Relaxed structures: In2SeS

A uniaxial stress strained In2SeS along [100]. Positive strain is tensile. Indices refer to the conventional cell of the ordered crystal (Pm). On the hexagonal axes of the simpler crystal in which S and Se aren't told apart, [100] is of the type <10-10>. The atoms and the rest of the lattice relaxed, so that the only stress is the imposed one.

In2SeS (Pm), relaxed in PBE+D3(BJ) (VASP):
{"group": "Pm", "cell": {"a": 6.847, "b": 3.961, "c": 8.523, "beta": 106.03}, "sites": [["In", "1a", 0.1118, 0, 0.3394], ["In", "1a", 0.9944, 0, 0.9985], ["In", "1b", 0.5004, 0.5, 0.9969], ["In", "1b", 0.6182, 0.5, 0.3383], ["S", "1a", 0.616, 0, 0.857], ["S", "1a", 0.8288, 0, 0.4793], ["Se", "1b", 0.108, 0.5, 0.8369], ["Se", "1b", 0.3378, 0.5, 0.4998]]}

In2SeS (Pm), -1% uniaxial strain along [100], relaxed in PBE+D3(BJ) (VASP):
{"group": "Pm", "cell": {"a": 6.778, "b": 3.973, "c": 8.549, "beta": 106.11}, "sites": [["In", "1a", 0.114, 0, 0.3391], ["In", "1a", 0.9949, 0, 0.9991], ["In", "1b", 0.5, 0.5, 0.9973], ["In", "1b", 0.6194, 0.5, 0.3377], ["S", "1a", 0.6134, 0, 0.8572], ["S", "1a", 0.8296, 0, 0.479], ["Se", "1b", 0.1049, 0.5, 0.8365], ["Se", "1b", 0.3391, 0.5, 0.5003]]}

In2SeS (Pm), -2% uniaxial strain along [100], relaxed in PBE+D3(BJ) (VASP):
{"group": "Pm", "cell": {"a": 6.71, "b": 3.987, "c": 8.575, "beta": 106.26}, "sites": [["In", "1a", 0.1165, 0, 0.3387], ["In", "1a", 0.9953, 0, 0.9995], ["In", "1b", 0.4993, 0.5, 0.9978], ["In", "1b", 0.6209, 0.5, 0.3372], ["S", "1a", 0.6104, 0, 0.8575], ["S", "1a", 0.831, 0, 0.4786], ["Se", "1b", 0.1011, 0.5, 0.836], ["Se", "1b", 0.3409, 0.5, 0.5008]]}

In2SeS (Pm), -3% uniaxial strain along [100], relaxed in PBE+D3(BJ) (VASP):
{"group": "Pm", "cell": {"a": 6.642, "b": 4.001, "c": 8.605, "beta": 106.54}, "sites": [["In", "1a", 0.1193, 0, 0.3385], ["In", "1a", 0.9956, 0, 0], ["In", "1b", 0.4986, 0.5, 0.9981], ["In", "1b", 0.6225, 0.5, 0.3367], ["S", "1a", 0.6067, 0, 0.8579], ["S", "1a", 0.8327, 0, 0.4782], ["Se", "1b", 0.0967, 0.5, 0.8354], ["Se", "1b", 0.3433, 0.5, 0.5014]]}

In2SeS (Pm), -3% uniaxial strain along [100], other dimensions held, relaxed in PBE+D3(BJ) (VASP):
{"group": "Pm", "cell": {"a": 6.641, "b": 3.961, "c": 8.504, "beta": 105.58}, "sites": [["In", "1a", 0.116, 0, 0.3394], ["In", "1a", 0.9965, 0, 0.9996], ["In", "1b", 0.5003, 0.5, 0.9971], ["In", "1b", 0.6205, 0.5, 0.3373], ["S", "1a", 0.612, 0, 0.8543], ["S", "1a", 0.8286, 0, 0.4817], ["Se", "1b", 0.1026, 0.5, 0.8334], ["Se", "1b", 0.3389, 0.5, 0.5034]]}
